Relaxed structures: SnO2

A second layer was laid on a sheet of SnO2, in different stackings. The atoms and the in-plane lattice relaxed, and the threefold axis kept the layers from sliding.

A sheet of SnO2, relaxed in PBE+D3(BJ) (Quantum ESPRESSO):
3
Lattice="3.2145 0 0 -1.6073 2.7838 0 0 0 15.0231" pbc="T T F"
O 1.607 0.928 6.494
Sn 0 0 7.512
O 0 1.856 8.529

A sheet of SnO2, two layers, parallel, O over O, relaxed in PBE+D3(BJ) (Quantum ESPRESSO):
6
Lattice="3.2132 0 0 -1.6066 2.7827 0 0 0 20.7691" pbc="T T F"
O 0 1.855 6.764
Sn 1.607 0.928 7.782
O 0 0 8.798
O 0 0 11.971
Sn 0 1.855 12.987
O 1.607 0.928 14.005

A sheet of SnO2, two layers, parallel, O over a deeper O, relaxed in PBE+D3(BJ) (Quantum ESPRESSO):
6
Lattice="3.2152 0 0 -1.6076 2.7844 0 0 0 20.0691" pbc="T T F"
O 0 1.856 6.694
Sn 1.608 0.928 7.71
O 0 0 8.725
O 0 1.856 11.344
Sn 1.608 0.928 12.359
O 0 0 13.375

A sheet of SnO2, two layers, turned 180°, O over O, relaxed in PBE+D3(BJ) (Quantum ESPRESSO):
6
Lattice="3.2127 0 0 -1.6064 2.7823 0 0 0 20.7691" pbc="T T F"
O 0 1.855 6.766
Sn 1.606 0.927 7.784
O 0 0 8.8
O 0 0 11.969
Sn 1.606 0.927 12.986
O 0 1.855 14.004

A sheet of SnO2, two layers, turned 180°, O over Sn, relaxed in PBE+D3(BJ) (Quantum ESPRESSO):
6
Lattice="3.2179 0 0 -1.6089 2.7868 0 0 0 20.0691" pbc="T T F"
O 0 1.858 6.775
Sn 1.609 0.929 7.789
O 0 0 8.797
O 1.609 0.929 11.27
Sn 0 1.858 12.28
O 0 0 13.295
